Relaxed structures: BiVO4

In BiVO4, a fraction x of the Bi atoms was replaced by Sb. Every composition used one cell of 12 atoms with 2 of these sites, and the atoms and the lattice relaxed.

BiVO4 (I41/a), relaxed in LDA (VASP):
{"group": "I4_1/a", "origin": 2, "cell": {"a": 5.077, "c": 11.434}, "sites": [["Bi", "4b", 0, 0.25, 0.625], ["O", "16f", 0.142, 0, 0.2053], ["V", "4a", 0, 0.25, 0.125]]}

BiVO4 (I41/a), relaxed in r2SCAN+rVV10 (our DFT code):
{"group": "I4_1/a", "origin": 2, "cell": {"a": 5.107, "c": 11.566}, "sites": [["Bi", "4b", 0, 0.25, 0.625], ["O", "16f", 0.1398, 0.001, 0.2042], ["V", "4a", 0, 0.25, 0.125]]}

BiSbV2O8 (I-4), unstable to distortion according to a learned potential, relaxed in PBEsol (our DFT code):
{"group": "I-4", "cell": {"a": 5.073, "c": 11.42}, "sites": [["Bi", "2d", 0, 0.5, 0.75], ["O", "8g", 0.1394, 0.7512, 0.1688], ["O", "8g", 0.1477, 0.2511, 0.5783], ["Sb", "2a", 0, 0, 0], ["V", "2b", 0, 0, 0.5], ["V", "2c", 0, 0.5, 0.25]]}

BiSbV2O8 (I-4), unstable to distortion according to a learned potential, relaxed in r2SCAN (our DFT code):
{"group": "I-4", "cell": {"a": 5.086, "c": 11.47}, "sites": [["Bi", "2d", 0, 0.5, 0.75], ["O", "8g", 0.1391, 0.2494, 0.1694], ["O", "8g", 0.1473, 0.7494, 0.5779], ["Sb", "2a", 0, 0, 0], ["V", "2b", 0, 0, 0.5], ["V", "2c", 0, 0.5, 0.25]]}

BiSbV2O8 (I-4), unstable to distortion according to a learned potential, relaxed in LDA (VASP):
{"group": "I-4", "cell": {"a": 5.04, "c": 11.254}, "sites": [["Bi", "2a", 0, 0, 0], ["O", "8g", 0.1416, 0.252, 0.4173], ["O", "8g", 0.1514, 0.7519, 0.8292], ["Sb", "2c", 0, 0.5, 0.25], ["V", "2b", 0, 0, 0.5], ["V", "2d", 0, 0.5, 0.75]]}

BiSbV2O8 (I-4), unstable to distortion according to a learned potential, relaxed in TM (VASP):
{"group": "I-4", "cell": {"a": 5.089, "c": 11.429}, "sites": [["Bi", "2d", 0, 0.5, 0.75], ["O", "8g", 0.1396, 0.7521, 0.1677], ["O", "8g", 0.15, 0.2522, 0.5786], ["Sb", "2a", 0, 0, 0], ["V", "2b", 0, 0, 0.5], ["V", "2c", 0, 0.5, 0.25]]}

BiSbV2O8 (I-4), unstable to distortion according to a learned potential, relaxed in r2SCAN+rVV10 (our DFT code):
{"group": "I-4", "cell": {"a": 5.071, "c": 11.412}, "sites": [["Bi", "2d", 0, 0.5, 0.75], ["O", "8g", 0.1397, 0.2493, 0.1688], ["O", "8g", 0.1481, 0.7492, 0.5783], ["Sb", "2a", 0, 0, 0], ["V", "2b", 0, 0, 0.5], ["V", "2c", 0, 0.5, 0.25]]}

SbVO4 (I41/a), unstable to distortion according to a learned potential, relaxed in r2SCAN (our DFT code):
{"group": "I4_1/a", "origin": 2, "cell": {"a": 5.048, "c": 11.306}, "sites": [["O", "16f", 0.1476, 0.4975, 0.7951], ["Sb", "4b", 0, 0.25, 0.625], ["V", "4a", 0, 0.25, 0.125]]}

SbVO4 (I41/a), unstable to distortion according to a learned potential, relaxed in LDA (VASP):
{"group": "I4_1/a", "origin": 2, "cell": {"a": 4.999, "c": 11.057}, "sites": [["O", "16f", 0.1517, 0.4961, 0.7931], ["Sb", "4b", 0, 0.25, 0.625], ["V", "4a", 0, 0.25, 0.125]]}

SbVO4 (I41/a), unstable to distortion according to a learned potential, relaxed in TM (VASP):
{"group": "I4_1/a", "origin": 2, "cell": {"a": 5.044, "c": 11.212}, "sites": [["O", "16f", 0.1503, 0.4956, 0.7936], ["Sb", "4b", 0, 0.25, 0.625], ["V", "4a", 0, 0.25, 0.125]]}

SbVO4 (I41/a), unstable to distortion according to a learned potential, relaxed in r2SCAN+rVV10 (our DFT code):
{"group": "I4_1/a", "origin": 2, "cell": {"a": 5.034, "c": 11.243}, "sites": [["O", "16f", 0.1484, 0.4974, 0.7946], ["Sb", "4b", 0, 0.25, 0.625], ["V", "4a", 0, 0.25, 0.125]]}
